Cubic Zn3Ru2 from first principles

This crystal was derived from Mg3Ru2 (P4132) by replacing Mg by Zn.

Method
The geometry is from PBEsol (VASP, 450 eV cutoff) under symmetry constraints. Values from the machine-learned potential SevenNet-l3i5 follow a separate relaxation.

Computing times, on virtual CPUs of a shared server
Method | k-points | One run
PBEsol (VASP) | 5×5×5 | 2.4 min on 2 CPUs
MS2 (VASP) | 5×5×5 | 1.8 min on 12 CPUs
SevenNet-l3i5 | n/a | 1.4 s on 1 CPU
One run is the wall time to compute the 20-atom cell from scratch, at fixed geometry with those k-points, plus any analysis of its bands, orbitals and charges, which differs between methods.

The density of states is a broadened average over interpolated bands, and can be 20% or more from the value at the Fermi level itself.

Properties
Method | Formation energy (eV/atom) | Volume per atom (Å³) | Bulk modulus (GPa) | Density of states within 0.4 eV of E_F (states/eV per atom)
PBEsol | −0.068 | 14.00 | n/a | 0.47
SevenNet-l3i5 | −0.092 | 14.29 | 126 | n/a

It has no band gap in PBEsol, and the states at the Fermi level are mainly Ru d.

Stability
At 0 K, SevenNet-l3i5 finds no imaginary vibration at the zone centre.

Structure
The crystal is cubic (P4132). Its primitive cell in extended XYZ format, in Å:
20
Lattice="6.542 0 0 0 6.542 0 0 0 6.542" pbc="T T T"
Zn 4.089 1.91 3.545
Zn 4.632 0.274 5.724
Zn 3.545 4.089 1.91
Zn 6.268 2.453 5.181
Zn 1.91 3.545 4.089
Zn 2.997 0.818 1.361
Zn 0.274 5.724 4.632
Zn 5.181 6.268 2.453
Zn 0.818 1.361 2.997
Zn 2.453 5.181 6.268
Zn 5.724 4.632 0.274
Zn 1.361 2.997 0.818
Ru 4.458 4.458 4.458
Ru 6.093 3.72 2.822
Ru 3.72 2.822 6.093
Ru 2.822 6.093 3.72
Ru 1.187 5.355 2.084
Ru 5.355 2.084 1.187
Ru 2.084 1.187 5.355
Ru 0.449 0.449 0.449